Relaxed structures: CoPt3Ni2Cu6

Biaxial strain was applied to CoPt3Ni2Cu6 in the (100) plane. Positive strain is tensile. Indices refer to the conventional cell of the ordered crystal (Pmm2). The atoms and the rest of the lattice relaxed, so that the only stress is the imposed one.

CoPt3Ni2Cu6 (Pmm2), -2.4% biaxial strain in the (100) plane, spin-polarized, relaxed in PBEsol (VASP):
{"group": "Pmm2", "cell": {"a": 2.7, "b": 12.408, "c": 4.279}, "sites": [["Co", "1a", 0, 0, 0.6562], ["Cu", "1b", 0, 0.5, 0.0103], ["Cu", "1d", 0.5, 0.5, 0.4975], ["Cu", "2g", 0, 0.1723, 0.0268], ["Cu", "2h", 0.5, 0.1621, 0.5259], ["Ni", "2h", 0.5, 0.3352, 0.1463], ["Pt", "1c", 0.5, 0, 0.1497], ["Pt", "2g", 0, 0.3327, 0.6442]]}

CoPt3Ni2Cu6 (Pmm2), -1.2% biaxial strain in the (100) plane, spin-polarized, relaxed in PBEsol (VASP):
{"group": "Pmm2", "cell": {"a": 2.659, "b": 12.56, "c": 4.331}, "sites": [["Co", "1a", 0, 0, 0.6603], ["Cu", "1b", 0, 0.5, 0.008], ["Cu", "1d", 0.5, 0.5, 0.4945], ["Cu", "2g", 0, 0.1713, 0.0178], ["Cu", "2h", 0.5, 0.1631, 0.5172], ["Ni", "2h", 0.5, 0.3347, 0.154], ["Pt", "1c", 0.5, 0, 0.1548], ["Pt", "2g", 0, 0.3331, 0.6522]]}

CoPt3Ni2Cu6 (Pmm2), +1.2% biaxial strain in the (100) plane, spin-polarized, relaxed in PBEsol (VASP):
{"group": "Pmm2", "cell": {"a": 2.6, "b": 12.866, "c": 4.436}, "sites": [["Co", "1a", 0, 0, 0.6667], ["Cu", "1b", 0, 0.5, 0.0043], ["Cu", "1d", 0.5, 0.5, 0.4907], ["Cu", "2g", 0, 0.1702, 0.0065], ["Cu", "2h", 0.5, 0.1644, 0.506], ["Ni", "2h", 0.5, 0.3344, 0.1631], ["Pt", "1c", 0.5, 0, 0.1628], ["Pt", "2g", 0, 0.3334, 0.6622]]}

CoPt3Ni2Cu6 (Pmm2), +2.4% biaxial strain in the (100) plane, spin-polarized, relaxed in PBEsol (VASP):
{"group": "Pmm2", "cell": {"a": 2.578, "b": 13.018, "c": 4.489}, "sites": [["Co", "1a", 0, 0, 0.6691], ["Cu", "1b", 0, 0.5, 0.0025], ["Cu", "1d", 0.5, 0.5, 0.4892], ["Cu", "2g", 0, 0.1699, 0.0033], ["Cu", "2h", 0.5, 0.1649, 0.5027], ["Ni", "2h", 0.5, 0.3344, 0.1656], ["Pt", "1c", 0.5, 0, 0.1658], ["Pt", "2g", 0, 0.3335, 0.665]]}

CoPt3Ni2Cu6 (Pmm2), +2.4% biaxial strain in the (100) plane, other dimensions held, spin-polarized, relaxed in PBEsol (VASP):
{"group": "Pmm2", "cell": {"a": 2.625, "b": 13.018, "c": 4.489}, "sites": [["Co", "1a", 0, 0, 0.6671], ["Cu", "1b", 0, 0.5, 0.0041], ["Cu", "1d", 0.5, 0.5, 0.4912], ["Cu", "2g", 0, 0.1699, 0.0053], ["Cu", "2h", 0.5, 0.165, 0.5045], ["Ni", "2h", 0.5, 0.3345, 0.1639], ["Pt", "1c", 0.5, 0, 0.1637], ["Pt", "2g", 0, 0.3335, 0.6633]]}
